Relaxed structures: KTcO4

In KTcO4, a fraction x of the K atoms was replaced by Rb. Every composition used one cell of 12 atoms with 2 of these sites, and the atoms and the lattice relaxed.

KTcO4 (I41/a), relaxed in revPBE (SIESTA):
{"group": "I4_1/a", "origin": 2, "cell": {"a": 5.928, "c": 13.684}, "sites": [["K", "4a", 0, 0.25, 0.125], ["O", "16f", 0.0998, 0.03, 0.6974], ["Tc", "4b", 0, 0.25, 0.625]]}

RbKTc2O8 (I-4), relaxed in revPBE (SIESTA):
{"group": "I-4", "cell": {"a": 6.016, "c": 14.039}, "sites": [["K", "2c", 0, 0.5, 0.25], ["O", "8g", 0.0876, 0.7793, 0.071], ["O", "8g", 0.1003, 0.284, 0.6795], ["Rb", "2b", 0, 0, 0.5], ["Tc", "2a", 0, 0, 0], ["Tc", "2d", 0, 0.5, 0.75]]}

RbTcO4 (I41/a), relaxed in revPBE (SIESTA):
{"group": "I4_1/a", "origin": 2, "cell": {"a": 6.094, "c": 14.368}, "sites": [["O", "16f", 0.0877, 0.0324, 0.1942], ["Rb", "4b", 0, 0.25, 0.625], ["Tc", "4a", 0, 0.25, 0.125]]}
